Trigonal Mo4W2C3Si3 from first principles

This crystal was built from Mo2CSi (P-6m2; itself made from WC by substitution) by replacing 33.3% of the Mo by W in an ordered pattern.

Method
GPAW relaxed the cell in PBEsol, with GPAW's PBE PAW data sets, plane waves to 500 eV, Gaussian smearing of 0.1 eV. That geometry also served for SCAN (VASP). A copy was also relaxed with the machine-learned potential SevenNet-0.

Computing times, on virtual CPUs of a shared server
Method | k-points | One run
PBEsol (GPAW) | 7×7×5 | 8.3 min on 8 CPUs
SCAN (VASP) | 7×7×5 | not given
SevenNet-0 | n/a | under 1 s on 1 CPU
One run is the wall time to compute the 12-atom cell from scratch, at fixed geometry with those k-points, plus any analysis of its bands, orbitals and charges, which differs between methods.

The density of states is a broadened average over interpolated bands, and can be 20% or more from the value at the Fermi level itself. The formation energy's elemental references include diamond-cubic C.

Structure
The crystal is trigonal, P321 (No. 150), with a = 5.123 Å, c = 6.511 Å. Its sites are C 3f (0, 0.6649, 1/2); Si 3e (0, 0.6682, 0); W 2d (2/3, 1/3, 0.288); Mo 2c (0, 0, 0.287), 2d (1/3, 2/3, 0.285).

Properties
Property | Method and value
Formation energy (eV/atom) | PBEsol gives −0.132, SevenNet-0 gives −0.237
Volume per atom (Å³) | PBEsol gives 12.33, SevenNet-0 gives 12.91
Bulk modulus (GPa) | SevenNet-0 gives 247
Density of states within 0.4 eV of E_F (states/eV per atom) | PBEsol gives 0.45, SCAN gives 0.41

It has no band gap in PBEsol, and the states at the Fermi level are mainly Mo d and W d.

Stability
At 0 K, SevenNet-0 finds no imaginary vibration in a supercell of 48 atoms. Its PBEsol energy of mixing from Mo2CSi and W2CSi in the P-6m2 structure is −3 meV/atom.